Computed properties of Pb2Cd3S4Se (R3m)

The starting structure is that of CdS (F-43m), with 2/5 of the Cd replaced by Pb and 1/5 of the S replaced by Se in one ordered arrangement.

We optimised the atoms and lattice with plane-wave r2SCAN in VASP, keeping the symmetry. We then ran the hybrid HSE06 (VASP) on the result. For comparison we relaxed it with PBEsol (VASP).

Computing times, on virtual CPUs of a shared Intel Xeon server
Method | k-points | One run
r2SCAN (VASP) | 7×7×7 | 4.8 min on 8 CPUs
PBEsol (VASP) | 7×7×7 | 3.4 min on 2 CPUs
TM (VASP) | 7×7×7 | 4.8 min on 6 CPUs
HSE06 (VASP) | 4×4×4 | 12 min on 16 CPUs
One run is the wall time to compute the 10-atom cell from scratch, at fixed geometry with those k-points, plus any analysis of its bands, orbitals and charges, which differs between methods.

A machine-learned potential finds that this structure, once disturbed, distorts and gains at least 64 meV per atom. Spin-orbit coupling is left out of the properties listed below, though the crystal holds Pb. The formation energy's elemental references include the S8 molecule.

The crystal is trigonal (R3m). Its primitive cell in POSCAR format:
Pb2Cd3S4Se
1.0
-2.1206 3.673 0
2.1206 3.673 0
-2.1206 -1.2243 -19.0482
S Se Cd Pb
4 1 3 2
Direct
0.5448 0.9104 0.3656
0.1533 0.6934 0.5401
0.7619 0.4761 0.7142
0.3524 0.2951 0.9427
0.9403 0.1194 0.1792
0.5901 0.8198 0.2297
0.1989 0.6023 0.4034
0.8075 0.385 0.5775
0.9954 0.0092 0.0138
0.4054 0.1892 0.7839

Band gap (eV): r2SCAN gives 1.06, HSE06 gives 1.53, PBEsol gives 0.79
Formation energy (eV/atom): r2SCAN gives −0.635, PBEsol gives −0.469
Volume per atom (Å³): r2SCAN gives 29.67, PBEsol gives 28.87
Harmonic-mean electron mass (m_e): r2SCAN gives 0.705, PBEsol gives 0.649

In r2SCAN the valence edge is mainly Se p. mBJ in the program VASP has no result, as it failed a test of convergence.

At 0 K, the machine-learned potential PET-MAD-S 1.6 finds a vibration that is very soft or unstable.